Magnetic moments of La2Ni2Tl (Pbam)

The starting structure is that of La2Ni2In (Pbam), with In replaced by Tl.

VASP relaxed the atoms and the lattice in PBE, with PBE PAW potentials (Ni_pv, La, Tl_d), a 520 eV cutoff, Gaussian smearing of 0.1 eV and 4×2×7 k-points along the computed cell's own vectors. The spins are collinear and spin–orbit coupling is left out, so no moment has an orbital part. An atom's moment is the part within a sphere round it, so the atoms' moments needn't add up to the cell's.

Computing times, on virtual CPUs of a shared Intel Xeon server
Method | k-points | Work | Runs | Total CPU time
PBE (VASP) | 4×2×7 | 1 cell of 20 atoms, relaxed | 6 | 33 h
A total includes any relaxation, mostly from another method's geometry, and further runs for band edges, spin states, other properties or references, whose cells and meshes can differ.

The PBE formation energy is against the pure elements, each relaxed by the same method, and has no fitted corrections. In a test on known compounds, such values lay typically 0.05 eV per atom from measured enthalpies, and over 0.18 in one case of ten. It doesn't show whether the crystal is stable against other compounds.

The crystal is orthorhombic (Pbam). Its 20-atom cell in extended XYZ format, in Å:
20
Lattice="7.7284 0 0 0 15.5918 0 0 0 3.8719" pbc="T T T"
Ni 4.288 1.156 1.936
Ni 3.441 14.436 1.936
Ni 0.423 6.64 1.936
Ni 7.305 8.952 1.936
Ni 2.441 2.826 1.936
Ni 5.287 12.766 1.936
Ni 6.305 4.97 1.936
Ni 1.423 10.622 1.936
La 4.726 3.386 0
La 3.002 12.206 0
La 0.862 4.41 0
La 6.867 11.182 0
La 5.726 15.018 0
La 2.003 0.573 0
La 1.861 8.369 0
La 5.867 7.222 0
Tl 3.302 5.834 1.936
Tl 4.426 9.758 1.936
Tl 7.166 1.962 1.936
Tl 0.562 13.63 1.936

Spin moments in μB, in the same order of atoms:
PBE: 0.00 0.00 0.00 0.00 0.00 0.00 0.00 0.00 0.00 0.00 0.00 0.00 0.00 0.00 0.00 0.00 0.00 0.00 0.00 0.00

Net spin moment of the 20-atom cell: PBE gives 0.00 μB
Formation energy: PBE gives −0.410 eV/atom
Volume: PBE gives 23.33 Å³ per atom

In PBE the state given has no atom with a moment of 0.1 μB or more, and no gap or one of under 0.1 eV. Its spins started with sizes of 1.5 μB on Ni. The crystal was first relaxed from a start with parallel spins, and two other patterns of signs were then tried at that geometry. Both ended with much the same moments as the first. An order that wasn't tried may lie lower. The relaxation kept the symmetry of the atoms and their starting spins. Any distortions of under 0.02 Å were then averaged out.